Hf3Ti2N5 (Immm)

Hf3Ti2N5 was built from Hf3Zr2N5 (Immm; itself made from HfN by substitution) by replacing Zr by Ti.

The geometry is from PBEsol (VASP, 520 eV cutoff) under symmetry constraints. Values from the machine-learned potential PET-OMat-S follow a separate relaxation.

Computing times, on virtual CPUs of a shared server
Method | k-points | One run
PBEsol (VASP) | 10×10×10 | 2.9 min on 8 CPUs
PET-OMat-S | n/a | under 1 s on 1 CPU
One run is the wall time to compute the 10-atom cell from scratch, at fixed geometry with those k-points, plus any analysis of its bands, orbitals and charges, which differs between methods.

The density of states is a broadened average over interpolated bands, and can be 20% or more from the value at the Fermi level itself.

The crystal is orthorhombic (Immm). Its primitive cell in fractional coordinates:
a, b, c = 3.104, 4.4, 8.21 Å; α, β, γ = 105.55°, 100.9°, 90°
N 0.8968 0.3968 0.7936
N 0.2961 0.7961 0.5922
N 0.7039 0.2039 0.4078
N 0.1032 0.6032 0.2064
N 0.5 0 0
Ti 0.2974 0.2974 0.5948
Ti 0.7026 0.7026 0.4052
Hf 0.8949 0.8949 0.7899
Hf 0.1051 0.1051 0.2101
Hf 0.5 0.5 0

Formation energy (eV/atom): PBEsol gives −1.947, PET-OMat-S gives −1.785
Volume per atom (Å³): PBEsol gives 10.59, PET-OMat-S gives 10.93
Bulk modulus (GPa): PET-OMat-S gives 253
Density of states at E_F (states/eV per atom): PBEsol gives 0.34

It has no band gap in PBEsol, and the states at the Fermi level are mainly Ti d and Hf d.

At 0 K, PET-OMat-S finds no imaginary vibration in a supercell of 80 atoms.